Crystal record: Pd4In3Al (P4/mmm)

The starting structure is a calculated one from the Alexandria database (agm005999232).

How was it computed?
We optimised the atoms and lattice with plane-wave r2SCAN in our DFT code, keeping the symmetry. For comparison we relaxed it with PBEsol (our DFT code) and the machine-learned potential SevenNet-0.

Computing times, on virtual CPUs of a shared AMD EPYC server
Method | k-points | One run
r2SCAN (our DFT code) | 12×12×3 | 67 s on 1 CPU
r2SCAN (VASP) | 12×12×3 | not given
PBEsol (our DFT code) | 12×12×3 | 45 s on 1 CPU
r2SCAN+SOC (our DFT code) | 12×12×3 | 74 s on 2 CPUs
HSE06 (our DFT code) | 11×11×3 | 58 s on 8 CPUs
HSE12 (our DFT code) | 11×11×3 | 41 s on 8 CPUs
SevenNet-0 | n/a | under 1 s on 1 CPU
One run is the wall time to compute the 8-atom cell from scratch, at fixed geometry with those k-points, plus any analysis of its bands, orbitals and charges, which differs between methods.

The density of states is a broadened average over interpolated bands, and can be 20% or more from the value at the Fermi level itself.

What does the calculation predict?
Property | r2SCAN | PBEsol | SevenNet-0
Formation energy (eV/atom) | −0.644 | −0.617 | −0.615
Volume per atom (Å³) | 16.63 | 16.36 | 17.19
Bulk modulus (GPa) | n/a | 144 | 132
Density of states at E_F (states/eV per atom) | 0.31 | 0.34 | n/a
Shear modulus (GPa) | n/a | 42 | 19
Debye temperature from elasticity (K) | n/a | 270 | 184
Highest phonon at Γ (cm⁻¹) | n/a | 276 | 258

It has no band gap in r2SCAN. It has none in HSE06 or HSE12 either.

What is known of its stability?
At 0 K, PBEsol finds no imaginary vibration at the zone centre.

Where are the atoms?
The crystal is tetragonal (P4/mmm). Its primitive cell in fractional coordinates:
a, b, c = 3.141, 3.141, 13.49 Å; α, β, γ = 90°, 90°, 90°
Al 0.5 0.5 0.5
Pd 0 0 0.1286
Pd 0 0 0.8714
Pd 0 0 0.3936
Pd 0 0 0.6064
In 0.5 0.5 0
In 0.5 0.5 0.2593
In 0.5 0.5 0.7407